Crystal record: CsSrClI2 (P4/mmm)

This crystal was derived from CsPbClI2 (P4/mmm; itself made from CsPbI3 by substitution) by replacing Pb by Sr.

How was it computed?
The geometry is from PBE (VASP, 450 eV cutoff) under symmetry constraints. Single-point runs followed with the hybrid HSE06@PBE (GPAW). Values from the machine-learned potential MACE-MPA-0 follow a separate relaxation.

Computing times, on virtual CPUs of a shared server
Method | k-points | One run
PBE (VASP) | 4×4×5 | not given
HSE06@PBE (GPAW) | 3×3×3 | 41 s on 2 CPUs
MACE-MPA-0 | n/a | under 1 s on 1 CPU
One run is the wall time to compute the 5-atom cell from scratch, at fixed geometry with those k-points, plus any analysis of its bands, orbitals and charges, which differs between methods.

A machine-learned potential finds that this structure, once disturbed, distorts and gains at least 23 meV per atom. The HSE06@PBE k-mesh misses a band edge, which was reached by a step of 0.17 eV along the PBE bands. Spin-orbit coupling is left out of the properties listed below, though the crystal holds I. The formation energy's elemental references include the I2 molecule.

Where are the atoms?
data_CsSrClI2
_symmetry_space_group_name_H-M 'P4/mmm'
_symmetry_Int_Tables_number 123
_cell_length_a 6.548
_cell_length_b 6.548
_cell_length_c 5.646
_cell_angle_alpha 90
_cell_angle_beta 90
_cell_angle_gamma 90
loop_
_atom_site_label
_atom_site_fract_x
_atom_site_fract_y
_atom_site_fract_z
Cl1 0 0 0.5
I1 0 0.5 0
Cs1 0.5 0.5 0.5
Sr1 0 0 0

What is known of its stability?
At 0 K, MACE-MPA-0 finds a vibration that is very soft or unstable.

What does the calculation predict?
Property | Method and value
Band gap (eV) | PBE gives 3.86, HSE06@PBE gives 4.76
Formation energy (eV/atom) | PBE gives −1.951, MACE-MPA-0 gives −2.004
Volume per atom (Å³) | PBE gives 48.42, MACE-MPA-0 gives 48.22
Bulk modulus (GPa) | MACE-MPA-0 gives 14

In PBE the gap is indirect; the valence edge is mainly I p; the conduction edge is mainly I s and Cs s.